Relaxed structures: Ti3Nb2Ru5

Films of Ti3Nb2Ru5 with (110) faces were cut to different thicknesses. Each has the bulk's composition, and bare surfaces. Indices refer to the conventional cell of the ordered crystal (P2/m). On the cubic axes of the simpler crystal in which Ti and Nb aren't told apart, (110) is of the type {521}. The in-plane lattice was held at the bulk's, and all atoms relaxed.

Ti3Nb2Ru5 (P2/m), relaxed in PBEsol:
{"group": "P2/m", "cell": {"a": 6.882, "b": 3.065, "c": 6.948, "beta": 90.77}, "sites": [["Nb", "2m", 0.194, 0, 0.0983], ["Ru", "1e", 0.5, 0.5, 0], ["Ru", "2n", 0.1089, 0.5, 0.7854], ["Ru", "2n", 0.301, 0.5, 0.4028], ["Ti", "1c", 0, 0, 0.5], ["Ti", "2m", 0.4058, 0, 0.6988]]}

The (110) surface of Ti3Nb2Ru5 (P2/m), 5.6 Å film, relaxed in r2SCAN:
20
Lattice="6.967 0.0213 0 -0.0706 7.5876 0 0 0 18.0715" pbc="T T F"
Ru 1.479 0.161 6.733
Ti 4.883 3.916 6.717
Nb 0.824 2.565 7.08
Ru 4.174 6.275 7.287
Ti 3.518 1.193 7.63
Ru 6.888 4.906 7.723
Nb 6.235 7.568 8.013
Ru 2.845 3.668 8.199
Ti 2.055 6.205 8.644
Ru 5.592 2.499 8.701
Ru 1.387 1.289 9.371
Ti 4.853 5.171 9.427
Ru 4.134 0.121 9.873
Nb 0.673 3.808 10.059
Ru 0.02 6.47 10.348
Ti 3.46 2.595 10.441
Ru 2.734 5.101 10.785
Nb 6.155 1.223 10.992
Ru 5.5 3.627 11.339
Ti 2.025 7.46 11.355

The (110) surface of Ti3Nb2Ru5 (P2/m), 5.6 Å film, relaxed in PBEsol:
20
Lattice="6.9485 0.0003 0 -0.0931 7.533 0 0 0 18.0715" pbc="T T F"
Ti 4.863 3.878 6.727
Ru 1.469 0.145 6.762
Nb 0.812 2.54 7.094
Ru 4.136 6.211 7.291
Ti 3.509 1.174 7.636
Ru 6.862 4.853 7.727
Nb 6.189 7.494 8.027
Ru 2.829 3.633 8.205
Ti 2.031 6.155 8.65
Ru 5.57 2.466 8.703
Ru 1.379 1.274 9.369
Ti 4.824 5.119 9.422
Ru 4.12 0.107 9.866
Nb 0.666 3.779 10.044
Ru -0.006 6.42 10.345
Ti 3.439 2.566 10.435
Ru 2.719 5.062 10.781
Nb 6.136 1.2 10.978
Ru 5.48 3.596 11.31
Ti 1.992 7.395 11.344

The (110) surface of Ti3Nb2Ru5 (P2/m), 8.4 Å film, relaxed in r2SCAN:
30
Lattice="6.967 0.0213 0 -0.0706 7.5876 0 0 0 20.8709" pbc="T T F"
Ru 1.468 0.102 6.728
Ti 4.874 3.823 6.682
Nb 0.854 2.545 7.017
Ru 4.168 6.258 7.289
Ti 3.512 1.157 7.594
Ru 6.893 4.922 7.683
Nb 6.219 7.566 7.984
Ru 2.828 3.668 8.194
Ru 5.575 2.496 8.689
Ti 2.057 6.268 8.65
Ru 1.417 1.256 9.318
Ti 4.84 5.111 9.32
Ru 4.196 0.017 9.887
Nb 0.692 3.812 9.862
Ti 3.491 2.522 10.435
Ru -0.028 6.305 10.435
Nb 6.291 1.232 11.009
Ru 2.786 5.027 10.984
Ru 5.565 3.788 11.553
Ti 2.072 7.521 11.551
Ru 1.407 2.548 12.182
Ti 4.854 6.363 12.22
Ru 4.154 1.376 12.677
Nb 0.693 5.066 12.887
Ru 0.09 0.122 13.188
Ti 3.471 3.887 13.277
Ru 2.744 6.373 13.582
Nb 6.129 2.499 13.854
Ru 5.514 4.942 14.143
Ti 2.108 1.221 14.189

The (110) surface of Ti3Nb2Ru5 (P2/m), 8.4 Å film, relaxed in PBEsol:
30
Lattice="6.9485 0.0003 0 -0.0931 7.533 0 0 0 20.8709" pbc="T T F"
Ti 4.857 3.788 6.699
Ru 1.462 0.076 6.767
Nb 0.837 2.51 7.052
Ru 4.137 6.18 7.302
Ti 3.504 1.134 7.616
Ru 6.868 4.869 7.694
Nb 6.177 7.485 8.017
Ru 2.814 3.633 8.205
Ru 5.549 2.461 8.701
Ti 2.035 6.208 8.677
Ru 1.416 1.235 9.327
Ti 4.814 5.05 9.328
Ru 4.182 0.003 9.886
Nb 0.68 3.775 9.867
Ti 3.474 2.493 10.435
Ru -0.046 6.26 10.435
Nb 6.268 1.212 11.004
Ru 2.767 4.983 10.984
Ru 5.533 3.751 11.544
Ti 2.042 7.47 11.543
Ru 1.4 2.526 12.17
Ti 4.821 6.311 12.194
Ru 4.135 1.354 12.666
Nb 0.679 5.034 12.854
Ru 0.081 0.118 13.177
Ti 3.444 3.853 13.255
Ru 2.719 6.34 13.569
Nb 6.112 2.477 13.819
Ru 5.487 4.911 14.104
Ti 2.092 1.199 14.172

The (110) surface of Ti3Nb2Ru5 (P2/m), 11.2 Å film, relaxed in r2SCAN:
40
Lattice="6.967 0.0213 0 -0.0706 7.5876 0 0 0 23.6703" pbc="T T F"
Ru 1.477 0.092 6.706
Ti 4.884 3.821 6.653
Nb 0.859 2.529 7.005
Ru 4.175 6.25 7.267
Ti 3.52 1.144 7.569
Ru 6.891 4.917 7.659
Nb 6.23 7.548 7.964
Ru 2.844 3.655 8.188
Ti 2.075 6.253 8.642
Ru 5.584 2.476 8.681
Ru 1.446 1.224 9.301
Ti 4.851 5.083 9.293
Nb 0.707 3.784 9.819
Ru 4.124 7.584 9.876
Ti 3.5 2.506 10.416
Ru -0.021 6.331 10.413
Nb 6.285 1.245 10.972
Ru 2.788 5.048 10.989
Ti 2.08 7.563 11.541
Ru 5.547 3.807 11.55
Ru 1.439 2.493 12.12
Ti 4.836 6.325 12.129
Ru 4.198 1.251 12.681
Nb 0.702 5.055 12.698
Ti 3.486 3.793 13.255
Ru -0.031 7.535 13.257
Ru 2.792 6.303 13.794
Nb 6.279 2.516 13.851
Ti 2.135 1.217 14.377
Ru 5.54 5.075 14.37
Ti 4.911 0.046 15.028
Ru 1.402 3.823 14.989
Ru 4.142 2.644 15.482
Nb 0.686 6.339 15.706
Ru 0.095 1.383 16.011
Ti 3.466 5.155 16.101
Ru 2.811 0.05 16.403
Nb 6.127 3.771 16.665
Ti 2.102 2.479 17.018
Ru 5.509 6.207 16.964

The (110) surface of Ti3Nb2Ru5 (P2/m), 11.2 Å film, relaxed in PBEsol:
40
Lattice="6.9485 0.0003 0 -0.0931 7.533 0 0 0 23.6703" pbc="T T F"
Ti 4.868 3.785 6.684
Ru 1.472 0.067 6.759
Nb 0.837 2.499 7.06
Ru 4.142 6.176 7.295
Ti 3.511 1.125 7.599
Ru 6.866 4.868 7.679
Nb 6.186 7.469 8.011
Ru 2.83 3.621 8.21
Ru 5.557 2.442 8.7
Ti 2.051 6.192 8.68
Ru 1.449 1.204 9.321
Ti 4.825 5.025 9.316
Nb 0.694 3.747 9.841
Ru 4.088 7.514 9.885
Ti 3.486 2.477 10.428
Ru -0.04 6.287 10.42
Nb 6.265 1.224 10.984
Ru 2.769 5.003 10.994
Ti 2.048 7.498 11.548
Ru 5.512 3.77 11.551
Ru 1.437 2.463 12.119
Ti 4.807 6.268 12.123
Ru 4.179 1.231 12.676
Nb 0.683 5.009 12.686
Ti 3.463 3.756 13.242
Ru -0.052 7.479 13.25
Nb 6.255 2.486 13.829
Ru 2.768 6.252 13.785
Ru 5.5 5.029 14.349
Ti 2.124 1.208 14.354
Ti 4.898 0.041 14.991
Ru 1.392 3.791 14.971
Ru 4.119 2.613 15.46
Nb 0.669 6.298 15.66
Ru 0.083 1.366 15.991
Ti 3.438 5.109 16.071
Ru 2.807 0.057 16.375
Nb 6.112 3.734 16.61
Ru 5.477 6.166 16.911
Ti 2.08 2.448 16.987
